Relaxed structures: BaCuSn

One point defect at a time was put into BaCuSn: Sn vacancy; Ba vacancy; Sn interstitial. The perfect cell has 24 atoms. Its lattice was held, and the atoms relaxed.

A neutral Sn vacancy in BaCuSn (P63/mmc), 24-atom cell, relaxed in r2SCAN:
{"group": "P-6m2", "cell": {"a": 9.029, "c": 10.262}, "sites": [["Ba", "2g", 0, 0, 0.2443], ["Ba", "6n", 0.0025, 0.5012, 0.2498], ["Cu", "1d", "1/3", "2/3", 0.5], ["Cu", "1e", "2/3", "1/3", 0], ["Cu", "3j", 0.1666, 0.3332, 0], ["Cu", "3k", 0.2994, 0.1497, 0.5], ["Sn", "1c", "1/3", "2/3", 0], ["Sn", "3j", 0.336, 0.168, 0], ["Sn", "3k", 0.1721, 0.3442, 0.5]]}

A neutral Sn vacancy in BaCuSn (P63/mmc), 24-atom cell, relaxed in PBEsol:
{"group": "P-6m2", "cell": {"a": 8.939, "c": 10.032}, "sites": [["Ba", "2h", "1/3", "2/3", 0.2454], ["Ba", "6n", 0.334, 0.167, 0.2507], ["Cu", "1a", 0, 0, 0], ["Cu", "1f", "2/3", "1/3", 0.5], ["Cu", "3j", 0.0001, 0.5001, 0], ["Cu", "3k", 0.1799, 0.3598, 0.5], ["Sn", "1e", "2/3", "1/3", 0], ["Sn", "3j", 0.1655, 0.331, 0], ["Sn", "3k", 0.5049, 0.0098, 0.5]]}

A neutral Ba vacancy in BaCuSn (P63/mmc), 24-atom cell, relaxed in r2SCAN:
{"group": "P-3m1", "cell": {"a": 9.029, "c": 10.262}, "sites": [["Ba", "1b", 0, 0, 0.5], ["Ba", "3e", 0, 0.5, 0], ["Ba", "3f", 0, 0.5, 0.5], ["Cu", "2d", "1/3", "2/3", 0.7601], ["Cu", "6i", 0.1667, 0.3333, 0.2562], ["Sn", "2d", "1/3", "2/3", 0.2487], ["Sn", "6i", 0.1655, 0.331, 0.7488]]}

A neutral Ba vacancy in BaCuSn (P63/mmc), 24-atom cell, relaxed in PBEsol:
{"group": "P-3m1", "cell": {"a": 8.939, "c": 10.032}, "sites": [["Ba", "1b", 0, 0, 0.5], ["Ba", "3e", 0, 0.5, 0], ["Ba", "3f", 0, 0.5, 0.5], ["Cu", "2d", "1/3", "2/3", 0.7611], ["Cu", "6i", 0.167, 0.334, 0.2566], ["Sn", "2d", "1/3", "2/3", 0.2481], ["Sn", "6i", 0.1651, 0.3301, 0.7489]]}
